Monoclinic Mn2Rh2SbPb3 from first principles

This crystal was modelled from Mn2Rh2SbBi3 (Pm; itself made from MnBi by substitution) by replacing Bi by Pb.

We optimised the atoms and lattice with plane-wave PBE in our DFT code, keeping the symmetry. We then ran r2SCAN (VASP) on the result. For comparison we relaxed it with the machine-learned potential MACE-MPA-0.

Computing times, on virtual CPUs of a shared Intel Xeon (Granite Rapids) server
Method | k-points | One run
PBE (our DFT code) | 7×4×3 | 1.7 min on 16 CPUs
r2SCAN (VASP) | 7×4×3 | not given
MACE-MPA-0 | n/a | under 1 s on 1 CPU
One run is the wall time to compute the 16-atom cell from scratch, at fixed geometry with those k-points, plus any analysis of its bands, orbitals and charges, which differs between methods.

The density of states is a broadened average over interpolated bands, and can be 20% or more from the value at the Fermi level itself. The formation energy's elemental references include antiferromagnetic fcc Mn. Bulk Mn2Rh2SbPb3 was computed with one antiparallel order, which can lower its symmetry. At its relaxed geometry under PBE, the parallel order ends about 20 meV per magnetic atom higher, and no other order was tried.

The crystal is monoclinic (Pm). Its 16-atom cell in extended XYZ format, in Å:
16
Lattice="0 4.2749 0 -0.001 0 7.4192 10.8606 0 -0.0012" pbc="T T T"
Mn 2.741 0 0.074
Mn 2.732 2.137 3.641
Mn 8.171 0 0.073
Mn 8.162 2.137 3.64
Rh 10.824 0 0.071
Rh 10.823 2.137 3.639
Rh 5.394 0 0.071
Rh 5.393 2.137 3.639
Sb 4.182 0 2.487
Sb 9.613 0 2.487
Pb 4.139 2.137 6.156
Pb 1.274 0 4.975
Pb 1.294 2.137 1.212
Pb 9.57 2.137 6.155
Pb 6.704 0 4.975
Pb 6.724 2.137 1.211

Formation energy (eV/atom): PBE gives 0.026, MACE-MPA-0 gives −0.013
Volume per atom (Å³): PBE gives 21.53, MACE-MPA-0 gives 22.31
Bulk modulus (GPa): MACE-MPA-0 gives 66
Density of states within 0.4 eV of E_F (states/eV per atom): PBE gives 0.57, r2SCAN gives 0.50

It has no band gap in PBE.

At 0 K, MACE-MPA-0 finds no imaginary vibration in a supercell of 32 atoms. In PBE it is unstable against its elements.